Monoclinic Ag6Cu from first principles

The starting structure is a calculated one from the Open Quantum Materials Database.

How was it computed?
We optimised the atoms and lattice with plane-wave r2SCAN in VASP, keeping the symmetry. For comparison we relaxed it with PBEsol (VASP) and the machine-learned potential PET-MAD-S 1.6.

Computing times, on virtual CPUs of a shared Intel Xeon server
Method | k-points | One run
r2SCAN (VASP) | 12×12×6 | not given
r2SCAN (GPAW) | 12×12×6 | 22 min on 8 CPUs
PBEsol (VASP) | 12×12×6 | not given
PET-MAD-S 1.6 | n/a | 1.2 s on 1 CPU
One run is the wall time to compute the 7-atom cell from scratch, at fixed geometry with those k-points, plus any analysis of its bands, orbitals and charges, which differs between methods.

The density of states is a broadened average over interpolated bands, and can be 20% or more from the value at the Fermi level itself. The k-mesh alone can make changes of about 3% in the density of states, so its trend here is hardly resolved.

What does the calculation predict?
Formation energy (eV/atom): r2SCAN gives 0.048, PBEsol gives 0.042, PET-MAD-S 1.6 gives 0.052
Volume per atom (Å³): r2SCAN gives 16.53, PBEsol gives 15.93, PET-MAD-S 1.6 gives 16.62
Bulk modulus (GPa): PET-MAD-S 1.6 gives 91
Density of states at E_F (states/eV per atom): r2SCAN gives 0.24, PBEsol gives 0.25

It has no band gap in r2SCAN, and the states at the Fermi level are mainly Ag p and Ag d. With 17×17×7 k-points in place of 12×12×6, r2SCAN gives a density of states at E_F of 0.28 states/eV per atom. The tight-binding model GFN1-xTB disagrees on the volume per atom, giving 18.26 Å³.

What is known of its stability?
At 0 K, PET-MAD-S 1.6 finds no imaginary vibration in a supercell of 56 atoms. In r2SCAN it is unstable against its elements.

Where are the atoms?
The crystal is monoclinic (C2/m). Its primitive cell in POSCAR format:
Ag6Cu
1.0
0 -2.9071 0
-6.0486 1.4535 -0.0193
2.4012 0 -6.5738
Cu Ag
1 6
Direct
0 0 0
0.859 0.7179 0.5659
0.141 0.2821 0.4341
0.706 0.412 0.14
0.294 0.588 0.86
0.5704 0.1408 0.7285
0.4296 0.8592 0.2715